Relaxed structures: PdAu2In3

Hydrostatic pressure was applied to PdAu2In3. The atoms and the lattice relaxed at each pressure.

PdAu2In3 (R3m), unstable to distortion according to a learned potential, relaxed in r2SCAN:
{"group": "R3m", "cell": {"a": 4.542, "c": 22.31}, "sites": [["Au", "3a", 0, 0, 0.0037], ["Au", "3a", 0, 0, 0.4984], ["In", "3a", 0, 0, 0.127], ["In", "3a", 0, 0, 0.3643], ["In", "3a", 0, 0, 0.8829], ["Pd", "3a", 0, 0, 0.6237]]}

PdAu2In3 (R3m), at 2 GPa, relaxed in r2SCAN:
{"group": "R3m", "cell": {"a": 4.512, "c": 22.128}, "sites": [["Au", "3a", 0, 0, 0.0036], ["Au", "3a", 0, 0, 0.4982], ["In", "3a", 0, 0, 0.1271], ["In", "3a", 0, 0, 0.3649], ["In", "3a", 0, 0, 0.8825], ["Pd", "3a", 0, 0, 0.6237]]}

PdAu2In3 (R3m), at 2 GPa, relaxed in PBE:
{"group": "R3m", "cell": {"a": 4.559, "c": 22.432}, "sites": [["Au", "3a", 0, 0, 0.5016], ["Au", "3a", 0, 0, 0.9962], ["In", "3a", 0, 0, 0.1168], ["In", "3a", 0, 0, 0.6356], ["In", "3a", 0, 0, 0.8732], ["Pd", "3a", 0, 0, 0.3765]]}

PdAu2In3 (R3m), at 4 GPa, relaxed in r2SCAN:
{"group": "R3m", "cell": {"a": 4.484, "c": 21.97}, "sites": [["Au", "3a", 0, 0, 0.0035], ["Au", "3a", 0, 0, 0.4981], ["In", "3a", 0, 0, 0.1271], ["In", "3a", 0, 0, 0.3654], ["In", "3a", 0, 0, 0.8822], ["Pd", "3a", 0, 0, 0.6237]]}

PdAu2In3 (R3m), at 8 GPa, relaxed in r2SCAN:
{"group": "R3m", "cell": {"a": 4.437, "c": 21.707}, "sites": [["Au", "3a", 0, 0, 0.5021], ["Au", "3a", 0, 0, 0.9966], ["In", "3a", 0, 0, 0.1183], ["In", "3a", 0, 0, 0.634], ["In", "3a", 0, 0, 0.8728], ["Pd", "3a", 0, 0, 0.3763]]}

PdAu2In3 (R3m), at 8 GPa, relaxed in PBE:
{"group": "R3m", "cell": {"a": 4.474, "c": 21.931}, "sites": [["Au", "3a", 0, 0, 0.502], ["Au", "3a", 0, 0, 0.9966], ["In", "3a", 0, 0, 0.1179], ["In", "3a", 0, 0, 0.6341], ["In", "3a", 0, 0, 0.873], ["Pd", "3a", 0, 0, 0.3764]]}
